Crystal record: C6Br3F3 (C2/c)

This crystal was derived from C6H3F3 (C2/c) by replacing H by Br.

How was it computed?
r2SCAN+D3(BJ): meta-GGA DFT (VASP), gave the structure
HSE06+D3(BJ): hybrid DFT (VASP), at the r2SCAN+D3(BJ) geometry
rev-vdW-DF2: plane-wave DFT (Quantum ESPRESSO), relaxed for itself

Computing times, on virtual CPUs of a shared Intel Xeon server
Method | k-points | One run
r2SCAN+D3(BJ) (VASP) | 3×3×3 | not given
r2SCAN+D3(BJ) (GPAW) | 3×3×3 | 16 min on 8 CPUs
rev-vdW-DF2 (Quantum ESPRESSO) | 3×3×3 | not given
SCAN (VASP) | 3×3×3 | not given
SCAN+rVV10 (VASP) | 3×3×3 | not given
r2SCAN0 (VASP) | 2×2×2 | not given
HSE06+D3(BJ) (VASP) | 2×2×2 | not given
One run is the wall time to compute the 24-atom cell from scratch, at fixed geometry with those k-points, plus any analysis of its bands, orbitals and charges, which differs between methods.

An atom moved by 1.3 Å as the cell relaxed, so its bonds may not be those that it was built with. The cell's proportions changed by 31% as it relaxed. The formation energy's elemental references include the Br2 molecule and diamond-cubic C.

Where are the atoms?
{"space_group": "C2/c (No. 15)", "abc_angstrom": [10.075, 12.918, 7.065], "angles": [90, 118.41, 90], "sites": [["Br", "4e", 0, 0.2062, 0.75], ["Br", "8f", 0.1835, 0.4272, 0.1276], ["C", "4e", 0, 0.1548, 0.25], ["C", "4e", 0, 0.061, 0.75], ["C", "8f", 0.1315, 0.1009, 0.3005], ["C", "8f", 0.1334, 0.0068, 0.8014], ["F", "4e", 0, 0.2585, 0.25], ["F", "8f", 0.2566, 0.1553, 0.3476]]}

What does the calculation predict?
Method | Band gap (eV) | Formation energy (eV/atom) | Volume per atom (Å³) | Harmonic-mean electron mass (m_e)
r2SCAN+D3(BJ) | 3.17 | −0.459 | 16.85 | 0.735
HSE06+D3(BJ) | 4.07 | n/a | n/a | n/a
rev-vdW-DF2 | 2.66 | −0.409 | 17.11 | 0.680

In r2SCAN+D3(BJ) the gap is direct; the valence edge is mainly Br p and C p; the conduction edge is mainly Br p and C p.